Trigonal HgLiClBr from first principles

HgLiClBr was modelled from AuCuClBr (P3m1; itself made from CuCl by substitution) by replacing Cu by Li, then replacing Au by Hg.

How was it computed?
Structure relaxed by PBE in the program VASP. Relaxed separately: the machine-learned potential MACE-MPA-0.

Computing times, on virtual CPUs of a shared server
Method | k-points | One run
PBE (VASP) | 11×11×6 | 2.1 min on 1 CPU
SCAN (VASP) | 11×11×6 | 9.1 min on 1 CPU
MACE-MPA-0 | n/a | under 1 s on 1 CPU
One run is the wall time to compute the 4-atom cell from scratch, at fixed geometry with those k-points, plus any analysis of its bands, orbitals and charges, which differs between methods.

A machine-learned potential finds that this structure, once disturbed, distorts and gains at least 189 meV per atom. The density of states is a broadened average over interpolated bands, and can be 20% or more from the value at the Fermi level itself. The formation energy's elemental references include the Br2 molecule. The Fermi velocity is from interpolated bands, which at times puts it 10 to 20% too low.

Where are the atoms?
The crystal is trigonal (P3m1). Its primitive cell in extended XYZ format, in Å:
4
Lattice="4.1352 0 0 -2.0676 3.5812 0 0 0 7.9084" pbc="T T T"
Cl 0 0 3.663
Li 2.068 1.194 3.084
Br 2.068 1.194 0.462
Hg 0 0 6.632

What does the calculation predict?
Formation energy (eV/atom): PBE gives −0.900, MACE-MPA-0 gives −0.961
Volume per atom (Å³): PBE gives 29.28, MACE-MPA-0 gives 29.97
Density of states at E_F (states/eV per atom): PBE gives 0.91
Mean Fermi velocity (10⁵ m/s): PBE gives 1.4

It has no band gap in PBE, and the states at the Fermi level are mainly Hg s and Br p.

What is known of its stability?
At 0 K, MACE-MPA-0 finds almost no stiffness against one strain.